ZnZrBr6 (R-3)

This crystal was built from ZnTiCl6 (R-3; itself made from CaPtF6 by substitution) by replacing Cl by Br, then replacing Ti by Zr.

PBEsol: plane-wave DFT (VASP), gave the structure
PET-OMat-S: machine-learned potential, relaxed for itself

Computing times, on virtual CPUs of a shared server
Method | k-points | One run
PBEsol (VASP) | 5×5×5 | 2 min on 1 CPU
PET-OMat-S | n/a | under 1 s on 1 CPU
One run is the wall time to compute the 8-atom cell from scratch, at fixed geometry with those k-points, plus any analysis of its bands, orbitals and charges, which differs between methods.

A machine-learned potential finds that this structure, once disturbed, distorts and gains at least 95 meV per atom. The formation energy's elemental references include the Br2 molecule.

Property | PBEsol | PET-OMat-S
Band gap (eV) | 1.81 | n/a
Formation energy (eV/atom) | −1.268 | −1.261
Volume per atom (Å³) | 27.23 | 29.68
Bulk modulus (GPa) | n/a | 20
Harmonic-mean electron mass (m_e) | 0.839 | n/a
Harmonic-mean hole mass (m_e) | 0.67 | n/a

In PBEsol the gap is indirect; the valence edge is mainly Br p.

At 0 K, PET-OMat-S finds a vibration that is very soft or unstable.

The crystal is trigonal, R-3 (No. 148, hexagonal axes), with a = 6.517 Å, c = 17.770 Å. Its sites are Br 18f (0.0068, 0.3338, 0.0838); Zr 3a (0, 0, 0); Zn 3b (0, 0, 1/2). Zr has 6 Br at 2.62 Å; Zn has 6 Br at 2.60 Å.